Computed properties of Ca2Li2SeTeF2 (P4mm)

This crystal was modelled from Sr2Ag2SeTeF2 (P4mm) by replacing Sr by Ca, then replacing Ag by Li.

How was it computed?
Structure relaxed by r2SCAN in a DFT program. Relaxed separately: the hybrid HSE06, PBEsol and the machine-learned potential SevenNet-0.

Computing times, on virtual CPUs of a shared AMD EPYC server
Method | k-points | One run
r2SCAN | 7×7×3 | 31 s on 1 CPU
PBEsol | 7×7×3 | 26 s on 1 CPU
r2SCAN+rVV10 | 7×7×3 | 17 s on 1 CPU
HSE06 | 4×4×2 | 62 s on 1 CPU
HISS | 4×4×2 | 70 s on 1 CPU
SevenNet-0 | n/a | under 1 s on 1 CPU
One run is the wall time to compute the 8-atom cell from scratch, at fixed geometry with those k-points, plus any analysis of its bands, orbitals and charges, which differs between methods. Semilocal runs correct the energies, forces and stresses of HSE06 and HISS for a coarse k-mesh, and a single run's time leaves them out.

Spin-orbit coupling is left out of the properties listed below, though the crystal holds Te. The HSE06 k-mesh is coarse, which can put its gap about 0.05 eV off.

Where are the atoms?
data_Ca2Li2SeTeF2
_symmetry_space_group_name_H-M 'P4mm'
_symmetry_Int_Tables_number 99
_cell_length_a 4.036
_cell_length_b 4.036
_cell_length_c 9.061
_cell_angle_alpha 90
_cell_angle_beta 90
_cell_angle_gamma 90
loop_
_atom_site_label
_atom_site_fract_x
_atom_site_fract_y
_atom_site_fract_z
F1 0 0.5 0.4789
Se1 0.5 0.5 0.1743
Ca1 0 0 0.3443
Ca2 0.5 0.5 0.6163
Li1 0 0.5 0.0021
Te1 0 0 0.8013

Ca has 4 F at 2.36 to 2.37 Å.

What does the calculation predict?
Band gap (eV): r2SCAN gives 2.58, HSE06 gives 2.84, PBEsol gives 2.02
Formation energy (eV/atom): r2SCAN gives −2.573, HSE06 gives −2.472, PBEsol gives −2.344, SevenNet-0 gives −2.306
Volume per atom (Å³): r2SCAN gives 18.45, HSE06 gives 18.52, PBEsol gives 17.99, SevenNet-0 gives 18.99
Mean static permittivity: r2SCAN gives 12.4, PBEsol gives 13.0
Bulk modulus (GPa): HSE06 gives 49, PBEsol gives 50, SevenNet-0 gives 45
Harmonic-mean electron mass (m_e): r2SCAN gives 0.397, HSE06 gives 0.363, PBEsol gives 0.369
Harmonic-mean hole mass (m_e): HSE06 gives 0.58

In r2SCAN the gap is indirect; the valence edge is mainly Te p.

What is known of its stability?
At 0 K, r2SCAN finds no imaginary vibration at the zone centre.